Relaxed structures: Al7AsSb6

In Al7AsSb6, every As atom was replaced by N or P. Each began in the structure of Al7AsSb6, and the atoms and the lattice relaxed within its symmetry.

Al7AsSb6 (I-4m2), relaxed in r2SCAN+rVV10 (our DFT code):
{"group": "I-4m2", "cell": {"a": 4.309, "c": 42.533}, "sites": [["Al", "2a", 0, 0, 0], ["Al", "4e", 0, 0, 0.1461], ["Al", "4e", 0, 0, 0.2811], ["Al", "4e", 0, 0, 0.4269], ["As", "2c", 0, 0.5, 0.25], ["Sb", "4f", 0, 0.5, 0.1096], ["Sb", "4f", 0, 0.5, 0.5365], ["Sb", "4f", 0, 0.5, 0.6826]]}

Al7AsSb6 (I-4m2), relaxed in MS0 (VASP):
{"group": "I-4m2", "cell": {"a": 4.335, "c": 42.84}, "sites": [["Al", "2a", 0, 0, 0], ["Al", "4e", 0, 0, 0.146], ["Al", "4e", 0, 0, 0.2812], ["Al", "4e", 0, 0, 0.427], ["As", "2c", 0, 0.5, 0.25], ["Sb", "4f", 0, 0.5, 0.1095], ["Sb", "4f", 0, 0.5, 0.5365], ["Sb", "4f", 0, 0.5, 0.6824]]}

Al7NSb6 (I-4m2), unstable to distortion according to a learned potential, relaxed in PBEsol (our DFT code):
{"group": "I-4m2", "cell": {"a": 4.183, "c": 40.427}, "sites": [["Al", "2a", 0, 0, 0], ["Al", "4e", 0, 0, 0.1578], ["Al", "4e", 0, 0, 0.2624], ["Al", "4e", 0, 0, 0.4211], ["N", "2c", 0, 0.5, 0.25], ["Sb", "4f", 0, 0.5, 0.1184], ["Sb", "4f", 0, 0.5, 0.5395], ["Sb", "4f", 0, 0.5, 0.697]]}

Al7NSb6 (I-4m2), unstable to distortion according to a learned potential, relaxed in r2SCAN (our DFT code):
{"group": "I-4m2", "cell": {"a": 4.188, "c": 40.892}, "sites": [["Al", "2a", 0, 0, 0], ["Al", "4e", 0, 0, 0.1566], ["Al", "4e", 0, 0, 0.2649], ["Al", "4e", 0, 0, 0.4217], ["N", "2c", 0, 0.5, 0.25], ["Sb", "4f", 0, 0.5, 0.1175], ["Sb", "4f", 0, 0.5, 0.5392], ["Sb", "4f", 0, 0.5, 0.6954]]}

Al7NSb6 (I-4m2), unstable to distortion according to a learned potential, relaxed in MS0 (VASP):
{"group": "I-4m2", "cell": {"a": 4.209, "c": 40.81}, "sites": [["Al", "2a", 0, 0, 0], ["Al", "4e", 0, 0, 0.1571], ["Al", "4e", 0, 0, 0.2641], ["Al", "4e", 0, 0, 0.4214], ["N", "2c", 0, 0.5, 0.25], ["Sb", "4f", 0, 0.5, 0.1179], ["Sb", "4f", 0, 0.5, 0.5393], ["Sb", "4f", 0, 0.5, 0.6961]]}

Al7PSb6 (I-4m2), relaxed in HSE06 (our DFT code):
{"group": "I-4m2", "cell": {"a": 4.292, "c": 42.443}, "sites": [["Al", "2a", 0, 0, 0], ["Al", "4e", 0, 0, 0.1475], ["Al", "4e", 0, 0, 0.2791], ["Al", "4e", 0, 0, 0.4262], ["P", "2c", 0, 0.5, 0.25], ["Sb", "4f", 0, 0.5, 0.1106], ["Sb", "4f", 0, 0.5, 0.5369], ["Sb", "4f", 0, 0.5, 0.6842]]}

Al7PSb6 (I-4m2), relaxed in r2SCAN+rVV10 (our DFT code):
{"group": "I-4m2", "cell": {"a": 4.287, "c": 42.319}, "sites": [["Al", "2a", 0, 0, 0], ["Al", "4e", 0, 0, 0.1476], ["Al", "4e", 0, 0, 0.279], ["Al", "4e", 0, 0, 0.4262], ["P", "2c", 0, 0.5, 0.25], ["Sb", "4f", 0, 0.5, 0.1107], ["Sb", "4f", 0, 0.5, 0.5369], ["Sb", "4f", 0, 0.5, 0.6843]]}

Al7PSb6 (I-4m2), relaxed in MS0 (VASP):
{"group": "I-4m2", "cell": {"a": 4.31, "c": 42.634}, "sites": [["Al", "2a", 0, 0, 0], ["Al", "4e", 0, 0, 0.1475], ["Al", "4e", 0, 0, 0.2791], ["Al", "4e", 0, 0, 0.4263], ["P", "2c", 0, 0.5, 0.25], ["Sb", "4f", 0, 0.5, 0.1106], ["Sb", "4f", 0, 0.5, 0.5369], ["Sb", "4f", 0, 0.5, 0.6842]]}
